Trigonal Hf4Ti3N7 from first principles

The starting structure is that of HfN (Fm-3m), with 3/7 of the Hf replaced by Ti in one ordered arrangement.

Method
Our DFT code relaxed the cell in r2SCAN, with our DFT code's soft PAW datasets, plane waves to 500 eV, Gaussian smearing of 0.1 eV. A copy was also relaxed with the machine-learned potential MACE-MPA-0 and the hybrid HSE06 (our DFT code).

Computing times, on virtual CPUs of a shared Intel Xeon server
Method | k-points | One run
r2SCAN (our DFT code) | 11×11×11 | 2.2 min on 6 CPUs
r2SCAN (VASP) | 11×11×11 | not given
r2SCAN+SOC (our DFT code) | 11×11×11 | 7.3 min on 8 CPUs
HSE03 (our DFT code) | 10×10×10 | 4.6 min on 16 CPUs
HSE06 (our DFT code) | 10×10×10 | 3.7 min on 16 CPUs
MACE-MPA-0 | n/a | under 1 s on 1 CPU
PBEsol+DMFT (w2dynamics) | 12×12×12 | not given
One run is the wall time to compute the 14-atom cell from scratch, at fixed geometry with those k-points, plus any analysis of its bands, orbitals and charges, which differs between methods. DMFT's k-points and times are for primitive cells, which can have fewer atoms, and one run covers its bands and all the iterations of its loop.

HSE06 tends to make a metal's bands too wide and its moments too large, so a GGA is often nearer to measurement. The density of states is a broadened average over interpolated bands, and can be 20% or more from the value at the Fermi level itself.

Structure
Trigonal, R3m (No. 160, hexagonal axes), with a = 3.129 Å, c = 53.209 Å
N 3a (0, 0, 0.3578), 3a (0, 0, 0.0730), 3a (0, 0, 0.7849), 3a (0, 0, 0.4967), 3a (0, 0, 0.2125), 3a (0, 0, 0.9296), 3a (0, 0, 0.6455)
Ti 3a (0, 0, 0.0015), 3a (0, 0, 0.4300), 3a (0, 0, 0.1399)
Hf 3a (0, 0, 0.7153), 3a (0, 0, 0.8543), 3a (0, 0, 0.5710), 3a (0, 0, 0.2880)

Properties
Property | r2SCAN | MACE-MPA-0 | HSE06
Formation energy (eV/atom) | −1.884 | −1.789 | −1.758
Bulk modulus (GPa) | n/a | 266 | n/a
Density of states within 0.4 eV of E_F (states/eV per atom) | 0.35 | n/a | 0.30

Stability
At 0 K, MACE-MPA-0 finds no imaginary vibration in a supercell of 56 atoms.